Relaxed structures: LiLaTe2

In LiLaTe2, every Li atom was replaced by Na, K or Ag. Each began in the structure of LiLaTe2, and the atoms and the lattice relaxed within its symmetry.

LiLaTe2 (R-3m), relaxed in rev-vdW-DF2 (VASP):
{"group": "R-3m", "cell": {"a": 4.525, "c": 21.023}, "sites": [["La", "3b", 0, 0, 0.5], ["Li", "3a", 0, 0, 0], ["Te", "6c", 0, 0, 0.2553]]}

LiLaTe2 (R-3m), relaxed in r2SCAN+D4 (our DFT code):
{"group": "R-3m", "cell": {"a": 4.549, "c": 21.193}, "sites": [["La", "3b", 0, 0, 0.5], ["Li", "3a", 0, 0, 0], ["Te", "6c", 0, 0, 0.2544]]}

LiLaTe2 (R-3m), relaxed in SCAN+rVV10 (VASP):
{"group": "R-3m", "cell": {"a": 4.543, "c": 21.124}, "sites": [["La", "3b", 0, 0, 0.5], ["Li", "3a", 0, 0, 0], ["Te", "6c", 0, 0, 0.2547]]}

LiLaTe2 (R-3m), relaxed in optB88-vdW (SIESTA):
{"group": "R-3m", "cell": {"a": 4.555, "c": 21.083}, "sites": [["La", "3b", 0, 0, 0.5], ["Li", "3a", 0, 0, 0], ["Te", "6c", 0, 0, 0.2553]]}

NaLaTe2 (R-3m), relaxed in rev-vdW-DF2 (VASP):
{"group": "R-3m", "cell": {"a": 4.613, "c": 22.201}, "sites": [["La", "3b", 0, 0, 0.5], ["Na", "3a", 0, 0, 0], ["Te", "6c", 0, 0, 0.2484]]}

NaLaTe2 (R-3m), relaxed in r2SCAN+D4 (our DFT code):
{"group": "R-3m", "cell": {"a": 4.629, "c": 22.273}, "sites": [["La", "3b", 0, 0, 0.5], ["Na", "3a", 0, 0, 0], ["Te", "6c", 0, 0, 0.2482]]}

NaLaTe2 (R-3m), relaxed in SCAN+rVV10 (VASP):
{"group": "R-3m", "cell": {"a": 4.62, "c": 22.195}, "sites": [["La", "3b", 0, 0, 0.5], ["Na", "3a", 0, 0, 0], ["Te", "6c", 0, 0, 0.2487]]}

NaLaTe2 (R-3m), relaxed in optB88-vdW (SIESTA):
{"group": "R-3m", "cell": {"a": 4.634, "c": 22.239}, "sites": [["La", "3b", 0, 0, 0.5], ["Na", "3a", 0, 0, 0], ["Te", "6c", 0, 0, 0.2488]]}

KLaTe2 (R-3m), relaxed in r2SCAN (our DFT code):
{"group": "R-3m", "cell": {"a": 4.716, "c": 24.476}, "sites": [["K", "3a", 0, 0, 0], ["La", "3b", 0, 0, 0.5], ["Te", "6c", 0, 0, 0.2394]]}

KLaTe2 (R-3m), relaxed in rev-vdW-DF2 (VASP):
{"group": "R-3m", "cell": {"a": 4.676, "c": 24.252}, "sites": [["K", "3a", 0, 0, 0], ["La", "3b", 0, 0, 0.5], ["Te", "6c", 0, 0, 0.2401]]}

KLaTe2 (R-3m), relaxed in r2SCAN+D4 (our DFT code):
{"group": "R-3m", "cell": {"a": 4.7, "c": 24.325}, "sites": [["K", "3a", 0, 0, 0], ["La", "3b", 0, 0, 0.5], ["Te", "6c", 0, 0, 0.2399]]}

KLaTe2 (R-3m), relaxed in SCAN+rVV10 (VASP):
{"group": "R-3m", "cell": {"a": 4.69, "c": 24.26}, "sites": [["K", "3a", 0, 0, 0], ["La", "3b", 0, 0, 0.5], ["Te", "6c", 0, 0, 0.2402]]}

KLaTe2 (R-3m), relaxed in optB88-vdW (SIESTA):
{"group": "R-3m", "cell": {"a": 4.694, "c": 24.196}, "sites": [["K", "3a", 0, 0, 0], ["La", "3b", 0, 0, 0.5], ["Te", "6c", 0, 0, 0.2407]]}

AgLaTe2 (R-3m), unstable to distortion according to a learned potential, relaxed in r2SCAN (our DFT code):
{"group": "R-3m", "cell": {"a": 4.615, "c": 20.653}, "sites": [["Ag", "3a", 0, 0, 0], ["La", "3b", 0, 0, 0.5], ["Te", "6c", 0, 0, 0.255]]}

AgLaTe2 (R-3m), unstable to distortion according to a learned potential, relaxed in PBEsol (our DFT code):
{"group": "R-3m", "cell": {"a": 4.559, "c": 19.862}, "sites": [["Ag", "3a", 0, 0, 0], ["La", "3b", 0, 0, 0.5], ["Te", "6c", 0, 0, 0.2568]]}

AgLaTe2 (R-3m), unstable to distortion according to a learned potential, relaxed in rev-vdW-DF2 (VASP):
{"group": "R-3m", "cell": {"a": 4.602, "c": 20.188}, "sites": [["Ag", "3a", 0, 0, 0], ["La", "3b", 0, 0, 0.5], ["Te", "6c", 0, 0, 0.2559]]}

AgLaTe2 (R-3m), unstable to distortion according to a learned potential, relaxed in r2SCAN+D4 (our DFT code):
{"group": "R-3m", "cell": {"a": 4.598, "c": 20.505}, "sites": [["Ag", "3a", 0, 0, 0], ["La", "3b", 0, 0, 0.5], ["Te", "6c", 0, 0, 0.2553]]}

AgLaTe2 (R-3m), unstable to distortion according to a learned potential, relaxed in SCAN+rVV10 (VASP):
{"group": "R-3m", "cell": {"a": 4.588, "c": 20.382}, "sites": [["Ag", "3a", 0, 0, 0], ["La", "3b", 0, 0, 0.5], ["Te", "6c", 0, 0, 0.2561]]}

AgLaTe2 (R-3m), unstable to distortion according to a learned potential, relaxed in optB88-vdW (SIESTA):
{"group": "R-3m", "cell": {"a": 4.641, "c": 20.197}, "sites": [["Ag", "3a", 0, 0, 0], ["La", "3b", 0, 0, 0.5], ["Te", "6c", 0, 0, 0.2555]]}
